Relaxed structures: Ti2ZnGa

In Ti2ZnGa, every Ga atom was replaced by Ge, In, Sn or Pb. Each began in the structure of Ti2ZnGa, and the atoms and the lattice relaxed within its symmetry.

Ti2ZnGa (P4/mmm), relaxed in LDA (VASP):
{"group": "P4/mmm", "cell": {"a": 3.895, "c": 3.812}, "sites": [["Ga", "1c", 0.5, 0.5, 0], ["Ti", "2e", 0, 0.5, 0.5], ["Zn", "1a", 0, 0, 0]]}

Ti2ZnGa (P4/mmm), relaxed in MS-B86bl (VASP):
{"group": "P4/mmm", "cell": {"a": 4.011, "c": 3.845}, "sites": [["Ga", "1c", 0.5, 0.5, 0], ["Ti", "2e", 0, 0.5, 0.5], ["Zn", "1a", 0, 0, 0]]}

Ti2ZnGa (P4/mmm), relaxed in r2SCAN+rVV10 (our DFT code):
{"group": "P4/mmm", "cell": {"a": 3.981, "c": 3.825}, "sites": [["Ga", "1c", 0.5, 0.5, 0], ["Ti", "2e", 0, 0.5, 0.5], ["Zn", "1a", 0, 0, 0]]}

Ti2ZnGa (P4/mmm), relaxed in HSEsol (our DFT code):
{"group": "P4/mmm", "cell": {"a": 3.967, "c": 3.807}, "sites": [["Ga", "1c", 0.5, 0.5, 0], ["Ti", "2e", 0, 0.5, 0.5], ["Zn", "1a", 0, 0, 0]]}

Ti2ZnGe (P4/mmm), relaxed in PBEsol (our DFT code):
{"group": "P4/mmm", "cell": {"a": 3.92, "c": 3.864}, "sites": [["Ge", "1c", 0.5, 0.5, 0], ["Ti", "2e", 0, 0.5, 0.5], ["Zn", "1a", 0, 0, 0]]}

Ti2ZnGe (P4/mmm), relaxed in LDA (VASP):
{"group": "P4/mmm", "cell": {"a": 3.882, "c": 3.837}, "sites": [["Ge", "1c", 0.5, 0.5, 0], ["Ti", "2e", 0, 0.5, 0.5], ["Zn", "1a", 0, 0, 0]]}

Ti2ZnGe (P4/mmm), relaxed in r2SCAN+rVV10 (our DFT code):
{"group": "P4/mmm", "cell": {"a": 3.936, "c": 3.886}, "sites": [["Ge", "1c", 0.5, 0.5, 0], ["Ti", "2e", 0, 0.5, 0.5], ["Zn", "1a", 0, 0, 0]]}

Ti2ZnGe (P4/mmm), relaxed in HSE06 (our DFT code):
{"group": "P4/mmm", "cell": {"a": 3.946, "c": 3.908}, "sites": [["Ge", "1c", 0.5, 0.5, 0], ["Ti", "2e", 0, 0.5, 0.5], ["Zn", "1a", 0, 0, 0]]}

Ti2ZnGe (P4/mmm), relaxed in HSEsol (our DFT code):
{"group": "P4/mmm", "cell": {"a": 3.907, "c": 3.872}, "sites": [["Ge", "1c", 0.5, 0.5, 0], ["Ti", "2e", 0, 0.5, 0.5], ["Zn", "1a", 0, 0, 0]]}

Ti2ZnIn (P4/mmm), relaxed in r2SCAN (our DFT code):
{"group": "P4/mmm", "cell": {"a": 4.054, "c": 4.153}, "sites": [["In", "1c", 0.5, 0.5, 0], ["Ti", "2e", 0, 0.5, 0.5], ["Zn", "1a", 0, 0, 0]]}

Ti2ZnIn (P4/mmm), relaxed in PBEsol (our DFT code):
{"group": "P4/mmm", "cell": {"a": 4.011, "c": 4.132}, "sites": [["In", "1c", 0.5, 0.5, 0], ["Ti", "2e", 0, 0.5, 0.5], ["Zn", "1a", 0, 0, 0]]}

Ti2ZnIn (P4/mmm), relaxed in LDA (VASP):
{"group": "P4/mmm", "cell": {"a": 3.966, "c": 4.088}, "sites": [["In", "1c", 0.5, 0.5, 0], ["Ti", "2e", 0, 0.5, 0.5], ["Zn", "1a", 0, 0, 0]]}

Ti2ZnIn (P4/mmm), relaxed in r2SCAN+rVV10 (our DFT code):
{"group": "P4/mmm", "cell": {"a": 4.037, "c": 4.14}, "sites": [["In", "1c", 0.5, 0.5, 0], ["Ti", "2e", 0, 0.5, 0.5], ["Zn", "1a", 0, 0, 0]]}

Ti2ZnIn (P4/mmm), relaxed in HSE06 (our DFT code):
{"group": "P4/mmm", "cell": {"a": 4.068, "c": 4.151}, "sites": [["In", "1c", 0.5, 0.5, 0], ["Ti", "2e", 0, 0.5, 0.5], ["Zn", "1a", 0, 0, 0]]}

Ti2ZnIn (P4/mmm), relaxed in HSEsol (our DFT code):
{"group": "P4/mmm", "cell": {"a": 4.022, "c": 4.11}, "sites": [["In", "1c", 0.5, 0.5, 0], ["Ti", "2e", 0, 0.5, 0.5], ["Zn", "1a", 0, 0, 0]]}

Ti2ZnSn (P4/mmm), relaxed in LDA (VASP):
{"group": "P4/mmm", "cell": {"a": 3.977, "c": 4.09}, "sites": [["Sn", "1c", 0.5, 0.5, 0], ["Ti", "2e", 0, 0.5, 0.5], ["Zn", "1a", 0, 0, 0]]}

Ti2ZnSn (P4/mmm), relaxed in r2SCAN+rVV10 (our DFT code):
{"group": "P4/mmm", "cell": {"a": 4.037, "c": 4.139}, "sites": [["Sn", "1c", 0.5, 0.5, 0], ["Ti", "2e", 0, 0.5, 0.5], ["Zn", "1a", 0, 0, 0]]}

Ti2ZnSn (P4/mmm), relaxed in HSE06 (our DFT code):
{"group": "P4/mmm", "cell": {"a": 4.056, "c": 4.154}, "sites": [["Sn", "1c", 0.5, 0.5, 0], ["Ti", "2e", 0, 0.5, 0.5], ["Zn", "1a", 0, 0, 0]]}

Ti2ZnSn (P4/mmm), relaxed in HSEsol (our DFT code):
{"group": "P4/mmm", "cell": {"a": 4.016, "c": 4.108}, "sites": [["Sn", "1c", 0.5, 0.5, 0], ["Ti", "2e", 0, 0.5, 0.5], ["Zn", "1a", 0, 0, 0]]}

Ti2ZnPb (P4/mmm), relaxed in PBEsol (our DFT code):
{"group": "P4/mmm", "cell": {"a": 4.073, "c": 4.167}, "sites": [["Pb", "1c", 0.5, 0.5, 0], ["Ti", "2e", 0, 0.5, 0.5], ["Zn", "1a", 0, 0, 0]]}

Ti2ZnPb (P4/mmm), relaxed in LDA (VASP):
{"group": "P4/mmm", "cell": {"a": 4.033, "c": 4.133}, "sites": [["Pb", "1c", 0.5, 0.5, 0], ["Ti", "2e", 0, 0.5, 0.5], ["Zn", "1a", 0, 0, 0]]}

Ti2ZnPb (P4/mmm), relaxed in MS-B86bl (VASP):
{"group": "P4/mmm", "cell": {"a": 4.119, "c": 4.198}, "sites": [["Pb", "1c", 0.5, 0.5, 0], ["Ti", "2e", 0, 0.5, 0.5], ["Zn", "1a", 0, 0, 0]]}

Ti2ZnPb (P4/mmm), relaxed in r2SCAN+rVV10 (our DFT code):
{"group": "P4/mmm", "cell": {"a": 4.087, "c": 4.192}, "sites": [["Pb", "1c", 0.5, 0.5, 0], ["Ti", "2e", 0, 0.5, 0.5], ["Zn", "1a", 0, 0, 0]]}

Ti2ZnPb (P4/mmm), relaxed in HSE06 (our DFT code):
{"group": "P4/mmm", "cell": {"a": 4.104, "c": 4.213}, "sites": [["Pb", "1c", 0.5, 0.5, 0], ["Ti", "2e", 0, 0.5, 0.5], ["Zn", "1a", 0, 0, 0]]}

Ti2ZnPb (P4/mmm), relaxed in HSEsol (our DFT code):
{"group": "P4/mmm", "cell": {"a": 4.06, "c": 4.166}, "sites": [["Pb", "1c", 0.5, 0.5, 0], ["Ti", "2e", 0, 0.5, 0.5], ["Zn", "1a", 0, 0, 0]]}

Ti2ZnPb (P4/mmm), held on the lattice of Ti2ZnGa, relaxed in r2SCAN (our DFT code):
{"group": "P4/mmm", "cell": {"a": 3.994, "c": 3.837}, "sites": [["Pb", "1c", 0.5, 0.5, 0], ["Ti", "2e", 0, 0.5, 0.5], ["Zn", "1a", 0, 0, 0]]}

Ti2ZnPb (P4/mmm), held on the lattice of Ti2ZnGa, relaxed in PBEsol (our DFT code):
{"group": "P4/mmm", "cell": {"a": 3.947, "c": 3.838}, "sites": [["Pb", "1c", 0.5, 0.5, 0], ["Ti", "2e", 0, 0.5, 0.5], ["Zn", "1a", 0, 0, 0]]}

Ti2ZnPb (P4/mmm), held on the lattice of Ti2ZnGa, relaxed in LDA (VASP):
{"group": "P4/mmm", "cell": {"a": 3.895, "c": 3.811}, "sites": [["Pb", "1c", 0.5, 0.5, 0], ["Ti", "2e", 0, 0.5, 0.5], ["Zn", "1a", 0, 0, 0]]}

Ti2ZnPb (P4/mmm), held on the lattice of Ti2ZnGa, relaxed in r2SCAN+rVV10 (our DFT code):
{"group": "P4/mmm", "cell": {"a": 3.981, "c": 3.825}, "sites": [["Pb", "1c", 0.5, 0.5, 0], ["Ti", "2e", 0, 0.5, 0.5], ["Zn", "1a", 0, 0, 0]]}

Ti2ZnPb (P4/mmm), held on the lattice of Ti2ZnGa, relaxed in HSE06 (our DFT code):
{"group": "P4/mmm", "cell": {"a": 4.006, "c": 3.851}, "sites": [["Pb", "1c", 0.5, 0.5, 0], ["Ti", "2e", 0, 0.5, 0.5], ["Zn", "1a", 0, 0, 0]]}

Ti2ZnPb (P4/mmm), held on the lattice of Ti2ZnGa, relaxed in HSEsol (our DFT code):
{"group": "P4/mmm", "cell": {"a": 3.966, "c": 3.808}, "sites": [["Pb", "1c", 0.5, 0.5, 0], ["Ti", "2e", 0, 0.5, 0.5], ["Zn", "1a", 0, 0, 0]]}
